Relaxed structures: Ta4NiAl

One point defect at a time was put into Ta4NiAl: Ta vacancy; He interstitial. The perfect cell has 24 atoms. Its lattice was held, and the atoms relaxed.

A neutral Ta vacancy in Ta4NiAl (P4/mcc), 24-atom cell, relaxed in r2SCAN:
23
Lattice="-6.2912 0 -4.9556 6.2912 0 -4.9556 0 -6.2912 -4.9556" pbc="T T T"
Ni -0.02 -6.18 -13.662
Ta 2.075 -5.412 -12.39
Ta -0.943 -4.154 -12.292
Ta -2.016 -5.397 -9.911
Ta 4.142 -5.363 -9.911
Ta 0.951 -4.193 -9.911
Ta -1.032 -2.108 -9.911
Al -3.279 -3.178 -8.683
Al 3.193 -3.115 -8.669
Ta -0.943 -4.154 -7.531
Ta 0.9 -2.034 -7.542
Ta 2.075 -5.412 -7.432
Ta -2.051 -0.915 -7.442
Ni -0.02 -6.18 -6.161
Al 3.012 -3.178 -6.184
Al -3.098 -3.115 -6.198
Ni 0.009 -0.043 -6.173
Ta -0.598 -2.383 -4.956
Ta -4.259 -0.891 -4.956
Ta 2.137 -0.894 -4.956
Ni 0.009 -0.043 -3.738
Ta -2.051 -0.915 -2.469
Ta 0.9 -2.034 -2.37

A neutral Ta vacancy in Ta4NiAl (P4/mcc), 24-atom cell, relaxed in PBEsol:
23
Lattice="-6.2614 0 -4.9303 6.2614 0 -4.9303 0 -6.2614 -4.9303" pbc="T T T"
Ni -0.017 -6.136 -13.594
Ta 2.078 -5.394 -12.309
Ta -0.94 -4.137 -12.223
Ta -2.016 -5.38 -9.861
Ta 4.113 -5.33 -9.861
Ta 0.947 -4.178 -9.861
Ta -1.028 -2.09 -9.861
Al -3.279 -3.171 -8.639
Al 3.181 -3.091 -8.624
Ta -0.94 -4.137 -7.498
Ta 0.886 -2.022 -7.512
Ta 2.078 -5.394 -7.412
Ta -2.035 -0.91 -7.413
Al 2.982 -3.171 -6.152
Al -3.081 -3.091 -6.166
Ni -0.017 -6.136 -6.128
Ni 0.007 -0.046 -6.14
Ta -0.567 -2.399 -4.93
Ta -4.241 -0.873 -4.93
Ta 2.128 -0.889 -4.93
Ni 0.007 -0.046 -3.72
Ta -2.035 -0.91 -2.448
Ta 0.886 -2.022 -2.349

A neutral He interstitial in Ta4NiAl (P4/mcc), 24-atom cell, relaxed in r2SCAN:
25
Lattice="-6.2912 0 -4.9556 6.2912 0 -4.9556 0 -6.2912 -4.9556" pbc="T T T"
Ni -0.025 -6.276 -13.726
Ta 2.101 -5.395 -12.502
Ta -0.943 -4.247 -12.406
Ni 0.006 -6.281 -11.249
Ta 4.072 -5.53 -9.981
Ta -2.134 -5.365 -10.002
Ta 0.925 -4.195 -10.007
Ta -0.902 -2.108 -10.005
Ni 0.01 -6.286 -8.762
Al 3.157 -3.167 -8.77
Al -3.143 -3.123 -8.759
Ta -0.941 -4.251 -7.64
Ta 2.1 -5.398 -7.509
Ta 0.887 -2.121 -7.548
Ta -2.071 -0.934 -7.502
Ni -0.028 -6.274 -6.283
Al -3.14 -3.167 -6.288
Al 3.151 -3.128 -6.297
He -0.758 -3.85 -5.19
Ta 2.037 -0.96 -5.053
Ta 1.076 -4.258 -5.039
Ta -0.915 -1.968 -5.035
Ta -4.237 -0.945 -5.047
Ta 0.886 -2.121 -2.552
Ta -2.079 -0.931 -2.593

A neutral He interstitial in Ta4NiAl (P4/mcc), 24-atom cell, relaxed in PBEsol:
25
Lattice="-6.2614 0 -4.9303 6.2614 0 -4.9303 0 -6.2614 -4.9303" pbc="T T T"
Ni -0.023 -6.247 -13.656
Ta 2.095 -5.374 -12.436
Ta -0.935 -4.223 -12.345
Ni 0.005 -6.251 -11.192
Ta -2.124 -5.343 -9.951
Ta 0.92 -4.174 -9.957
Ta -0.893 -2.098 -9.954
Ta 4.048 -5.511 -9.931
Ni 0.01 -6.254 -8.716
Al 3.141 -3.152 -8.724
Al -3.127 -3.105 -8.713
Ta -0.933 -4.228 -7.603
Ta 2.095 -5.375 -7.472
Ta 0.877 -2.11 -7.507
Ta -2.06 -0.924 -7.462
Al -3.123 -3.152 -6.256
Al 3.137 -3.111 -6.266
Ni -0.026 -6.244 -6.249
He -0.764 -3.839 -5.173
Ta 1.068 -4.239 -5.012
Ta -0.908 -1.964 -5.007
Ta 2.022 -0.955 -5.026
Ta -4.214 -0.94 -5.021
Ta -2.067 -0.922 -2.581
Ta 0.877 -2.108 -2.538
